Relaxed structures: ZrRuAl

Films of ZrRuAl with (10-10) faces were cut to different thicknesses. Each has the bulk's composition, and bare surfaces. Indices refer to the conventional cell of the ordered crystal (P-62m). The in-plane lattice was held at the bulk's, and all atoms relaxed.

ZrRuAl (P-62m), relaxed in r2SCAN:
{"group": "P-62m", "cell": {"a": 7.289, "c": 3.322}, "sites": [["Al", "3g", 0, 0.7343, 0.5], ["Ru", "1a", 0, 0, 0], ["Ru", "2d", "1/3", "2/3", 0.5], ["Zr", "3f", 0, 0.4001, 0]]}

The (10-10) surface of ZrRuAl (P-62m), 8.4 Å film, relaxed in r2SCAN:
12
Lattice="7.2902 0 0 0 3.3199 0 0 0 19.2908" pbc="T T F"
Al 1.7 1.66 6.369
Ru 3.607 0 6.7
Zr 6.391 0 6.673
Al 4.664 1.66 8.336
Ru 0.022 1.66 8.441
Zr 2.315 0 8.868
Zr 5.961 0 10.423
Ru 3.667 1.66 10.85
Al 1.019 1.66 10.955
Zr 2.746 0 12.618
Ru 7.252 0 12.591
Al 5.345 1.66 12.922

The (10-10) surface of ZrRuAl (P-62m), 8.4 Å film, relaxed in PBEsol:
12
Lattice="7.2495 0 0 0 3.2938 0 0 0 19.2908" pbc="T T F"
Al 1.681 1.647 6.377
Ru 3.597 0 6.705
Zr 6.359 0 6.684
Al 4.638 1.647 8.345
Ru 0.025 1.647 8.459
Zr 2.295 0 8.862
Zr 5.92 0 10.429
Ru 3.649 1.647 10.832
Al 1.014 1.647 10.946
Zr 2.734 0 12.607
Ru 7.221 0 12.586
Al 5.306 1.647 12.914

The (10-10) surface of ZrRuAl (P-62m), 14.7 Å film, relaxed in r2SCAN:
21
Lattice="7.2902 0 0 0 3.3199 0 0 0 25.5817" pbc="T T F"
Al 1.66 1.66 6.389
Ru 3.574 0 6.638
Zr 6.4 0 6.653
Al 4.602 1.66 8.235
Ru 7.253 1.66 8.459
Zr 2.291 0 8.904
Zr 5.873 0 10.324
Ru 3.697 1.66 10.698
Al 1.022 1.66 11.041
Ru 0.073 0 12.791
Zr 2.928 0 12.791
Al 5.391 1.66 12.791
Al 1.022 1.66 14.541
Ru 3.697 1.66 14.884
Zr 5.873 0 15.258
Zr 2.291 0 16.678
Ru 7.253 1.66 17.122
Al 4.602 1.66 17.347
Ru 3.574 0 18.944
Zr 6.4 0 18.929
Al 1.66 1.66 19.192

The (10-10) surface of ZrRuAl (P-62m), 14.7 Å film, relaxed in PBEsol:
21
Lattice="7.2495 0 0 0 3.2938 0 0 0 25.5817" pbc="T T F"
Al 1.647 1.647 6.411
Ru 3.567 0 6.668
Zr 6.363 0 6.684
Al 4.584 1.647 8.269
Ru 7.22 1.647 8.491
Zr 2.276 0 8.914
Zr 5.84 0 10.343
Ru 3.672 1.647 10.711
Al 1.017 1.647 11.04
Ru 0.066 0 12.791
Zr 2.9 0 12.791
Al 5.345 1.647 12.791
Al 1.017 1.647 14.541
Ru 3.672 1.647 14.871
Zr 5.84 0 15.239
Zr 2.276 0 16.668
Ru 7.22 1.647 17.091
Al 4.584 1.647 17.313
Ru 3.567 0 18.914
Zr 6.363 0 18.898
Al 1.647 1.647 19.17

The (10-10) surface of ZrRuAl (P-62m), 21.0 Å film, relaxed in r2SCAN:
30
Lattice="7.2902 0 0 0 3.3199 0 0 0 31.8725" pbc="T T F"
Al 1.681 1.66 6.376
Ru 3.597 0 6.621
Zr 6.409 0 6.639
Al 4.618 1.66 8.229
Ru 7.274 1.66 8.439
Zr 2.305 0 8.888
Zr 5.878 0 10.326
Ru 3.699 1.66 10.687
Al 1.033 1.66 11.018
Ru 0.027 0 12.729
Zr 2.909 0 12.782
Al 5.361 1.66 12.818
Al 0.931 1.66 14.449
Ru 3.623 1.66 14.881
Zr 5.804 0 15.325
Zr 2.159 0 16.547
Ru 7.268 1.66 16.992
Al 4.577 1.66 17.423
Ru 3.673 0 19.144
Zr 6.554 0 19.09
Al 1.716 1.66 19.054
Al 4.678 1.66 20.854
Ru 0.053 1.66 21.186
Zr 2.233 0 21.547
Zr 5.95 0 22.984
Ru 3.629 1.66 23.433
Al 0.973 1.66 23.644
Zr 2.764 0 25.233
Ru 7.242 0 25.251
Al 5.326 1.66 25.496

The (10-10) surface of ZrRuAl (P-62m), 21.0 Å film, relaxed in PBEsol:
30
Lattice="7.2495 0 0 0 3.2938 0 0 0 31.8725" pbc="T T F"
Al 1.667 1.647 6.417
Ru 3.588 0 6.67
Zr 6.371 0 6.687
Al 4.6 1.647 8.281
Ru 7.241 1.647 8.488
Zr 2.289 0 8.918
Zr 5.845 0 10.364
Ru 3.676 1.647 10.718
Al 1.028 1.647 11.036
Ru 0.024 0 12.75
Zr 2.882 0 12.799
Al 5.317 1.647 12.834
Al 0.935 1.647 14.469
Ru 3.602 1.647 14.888
Zr 5.777 0 15.32
Zr 2.153 0 16.553
Ru 7.227 1.647 16.985
Al 4.559 1.647 17.404
Al 1.692 1.647 19.038
Ru 3.649 0 19.122
Zr 6.507 0 19.073
Al 4.653 1.647 20.836
Ru 0.051 1.647 21.154
Zr 2.221 0 21.509
Zr 5.914 0 22.955
Ru 3.616 1.647 23.385
Al 0.975 1.647 23.592
Zr 2.747 0 25.185
Ru 7.213 0 25.202
Al 5.291 1.647 25.456
